Relaxed structures: Pt2Se3Te

One point defect at a time was put into Pt2Se3Te: Pt-on-Te antisite (site 2 of 2); Te-on-Pt antisite (site 4 of 4). The perfect cell has 36 atoms. Its lattice was held, and the atoms relaxed.

A neutral Pt-on-Te antisite (site 2 of 2) in Pt2Se3Te (P3m1), 36-atom cell, relaxed in r2SCAN+D3(BJ):
{"group": "P31m", "cell": {"a": 6.614, "c": 20.58}, "sites": [["Pt", "1a", 0, 0, 0.5725], ["Pt", "3c", 0, 0.3247, 0.4967], ["Pt", "3c", 0, 0.3334, 0.007], ["Pt", "3c", 0, 0.3336, 0.2539], ["Pt", "3c", 0, 0.3347, 0.7384], ["Se", "1a", 0, 0, 0.068], ["Se", "1a", 0, 0, 0.3153], ["Se", "2b", "1/3", "2/3", 0.068], ["Se", "2b", "1/3", "2/3", 0.3146], ["Se", "3c", 0, 0.6669, 0.1932], ["Se", "3c", 0, 0.6674, 0.4359], ["Se", "3c", 0, 0.6675, 0.946], ["Se", "3c", 0, 0.6862, 0.6718], ["Te", "1a", 0, 0, 0.807], ["Te", "2b", "1/3", "2/3", 0.5638], ["Te", "2b", "1/3", "2/3", 0.8079]]}

A neutral Pt-on-Te antisite (site 2 of 2) in Pt2Se3Te (P3m1), 36-atom cell, relaxed in rVV10:
{"group": "P31m", "cell": {"a": 6.771, "c": 20.72}, "sites": [["Pt", "1a", 0, 0, 0.5731], ["Pt", "3c", 0, 0.3247, 0.4958], ["Pt", "3c", 0, 0.3334, 0.0064], ["Pt", "3c", 0, 0.3338, 0.2516], ["Pt", "3c", 0, 0.334, 0.7423], ["Se", "1a", 0, 0, 0.0684], ["Se", "1a", 0, 0, 0.3141], ["Se", "2b", "1/3", "2/3", 0.0683], ["Se", "2b", "1/3", "2/3", 0.3133], ["Se", "3c", 0, 0.6672, 0.1901], ["Se", "3c", 0, 0.6676, 0.9445], ["Se", "3c", 0, 0.6687, 0.434], ["Se", "3c", 0, 0.6875, 0.6743], ["Te", "1a", 0, 0, 0.8124], ["Te", "2b", "1/3", "2/3", 0.5638], ["Te", "2b", "1/3", "2/3", 0.812]]}

A neutral Te-on-Pt antisite (site 4 of 4) in Pt2Se3Te (P3m1), 36-atom cell, relaxed in r2SCAN+D3(BJ):
{"group": "P31m", "cell": {"a": 6.614, "c": 20.58}, "sites": [["Pt", "1a", 0, 0, 0.0019], ["Pt", "1a", 0, 0, 0.496], ["Pt", "1a", 0, 0, 0.7486], ["Pt", "2b", "1/3", "2/3", 0.0031], ["Pt", "2b", "1/3", "2/3", 0.2488], ["Pt", "2b", "1/3", "2/3", 0.4953], ["Pt", "2b", "1/3", "2/3", 0.7487], ["Se", "3c", 0, 0.3319, 0.432], ["Se", "3c", 0, 0.3334, 0.6858], ["Se", "3c", 0, 0.3341, 0.9425], ["Se", "3c", 0, 0.3623, 0.1803], ["Se", "3c", 0, 0.64, 0.3168], ["Se", "3c", 0, 0.6687, 0.0643], ["Te", "1a", 0, 0, 0.2488], ["Te", "3c", 0, 0.6664, 0.5642], ["Te", "3c", 0, 0.6669, 0.8182]]}

A neutral Te-on-Pt antisite (site 4 of 4) in Pt2Se3Te (P3m1), 36-atom cell, relaxed in rVV10:
{"group": "P31m", "cell": {"a": 6.771, "c": 20.72}, "sites": [["Pt", "1a", 0, 0, 0.0028], ["Pt", "1a", 0, 0, 0.495], ["Pt", "1a", 0, 0, 0.7493], ["Pt", "2b", "1/3", "2/3", 0.0038], ["Pt", "2b", "1/3", "2/3", 0.2484], ["Pt", "2b", "1/3", "2/3", 0.4943], ["Pt", "2b", "1/3", "2/3", 0.7494], ["Se", "3c", 0, 0.332, 0.4301], ["Se", "3c", 0, 0.3335, 0.6856], ["Se", "3c", 0, 0.3339, 0.9425], ["Se", "3c", 0, 0.3622, 0.1791], ["Se", "3c", 0, 0.6391, 0.3173], ["Se", "3c", 0, 0.6684, 0.066], ["Te", "1a", 0, 0, 0.2486], ["Te", "3c", 0, 0.6665, 0.564], ["Te", "3c", 0, 0.6668, 0.8197]]}
